Computed properties of Ba2PdGa2 (C2/m)

The starting structure is a calculated one from the Alexandria database (agm003391751).

Structure relaxed by PBEsol in the program GPAW. Also run on that structure: the hybrid HSE06 (VASP) and r2SCAN (GPAW). Relaxed separately: the machine-learned potential PET-MAD-S 1.6.

Computing times, on virtual CPUs of a shared Intel Xeon server
Method | k-points | One run
PBEsol (GPAW) | 8×8×3 | 4.1 min on 8 CPUs
r2SCAN (GPAW) | 8×8×3 | 7.7 min on 8 CPUs
TM (VASP) | 8×8×3 | not given
HSE06 (VASP) | 8×8×4 | not given
PET-MAD-S 1.6 | n/a | under 1 s on 1 CPU
One run is the wall time to compute the 10-atom cell from scratch, at fixed geometry with those k-points, plus any analysis of its bands, orbitals and charges, which differs between methods. HSE06 (VASP) takes its exact exchange from every second k-point along each axis.

HSE06 tends to make a metal's bands too wide and its moments too large, so a GGA is often nearer to measurement. The density of states is a broadened average over interpolated bands, and can be 20% or more from the value at the Fermi level itself.

Property | Method and value
Formation energy (eV/atom) | PBEsol gives −0.498, PET-MAD-S 1.6 gives −0.602
Volume per atom (Å³) | PBEsol gives 28.20, PET-MAD-S 1.6 gives 29.35
Bulk modulus (GPa) | PET-MAD-S 1.6 gives 34
Density of states at E_F (states/eV per atom) | PBEsol gives 0.77, HSE06 gives 0.56, r2SCAN gives 0.69

It has no band gap in PBEsol. It has none in HSE06 either.

At 0 K, PET-MAD-S 1.6 finds no imaginary vibration in a supercell of 40 atoms.

data_Ba2PdGa2
_symmetry_space_group_name_H-M 'C2/m'
_symmetry_Int_Tables_number 12
_cell_length_a 12.338
_cell_length_b 4.348
_cell_length_c 11.758
_cell_angle_alpha 90
_cell_angle_beta 116.61
_cell_angle_gamma 90
loop_
_atom_site_label
_atom_site_fract_x
_atom_site_fract_y
_atom_site_fract_z
Ga1 0.7002 0 0.0561
Ga2 0.5072 0 0.3784
Pd1 0.3019 0 0.1662
Ba1 0.0101 0 0.1581
Ba2 0.1912 0 0.6135